Orthorhombic BaLi2Pd from first principles

BaLi2Pd was derived from BaMg2Pd (Cmcm) by replacing Mg by Li.

Method
We optimised the atoms and lattice with plane-wave r2SCAN in VASP, keeping the symmetry. For comparison we relaxed it with PBEsol (VASP) and the machine-learned potential PET-OMat-S.

Computing times, on virtual CPUs of a shared AMD EPYC server
Method | k-points | One run
r2SCAN (VASP) | 9×9×5 | not given
r2SCAN (GPAW) | 9×9×5 | 10 min on 8 CPUs
PBEsol (VASP) | 9×9×5 | not given
PET-OMat-S | n/a | under 1 s on 1 CPU
One run is the wall time to compute the 8-atom cell from scratch, at fixed geometry with those k-points, plus any analysis of its bands, orbitals and charges, which differs between methods.

The density of states is a broadened average over interpolated bands, and can be 20% or more from the value at the Fermi level itself.

Structure
The crystal is orthorhombic, Cmcm (No. 63), with a = 4.349 Å, b = 11.468 Å, c = 8.167 Å. Its sites are Li 8f (0, 0.6850, 0.067); Pd 4c (0, 0.2301, 1/4); Ba 4c (0, 0.0521, 3/4).

Properties
Formation energy (eV/atom): r2SCAN gives −0.304, PBEsol gives −0.269, PET-OMat-S gives −0.313
Volume per atom (Å³): r2SCAN gives 25.46, PBEsol gives 24.34, PET-OMat-S gives 26.09
Bulk modulus (GPa): PET-OMat-S gives 24
Density of states at E_F (states/eV per atom): r2SCAN gives 0.44, PBEsol gives 0.48

It has no band gap in r2SCAN.

Stability
At 0 K, PET-OMat-S finds no imaginary vibration in a supercell of 64 atoms.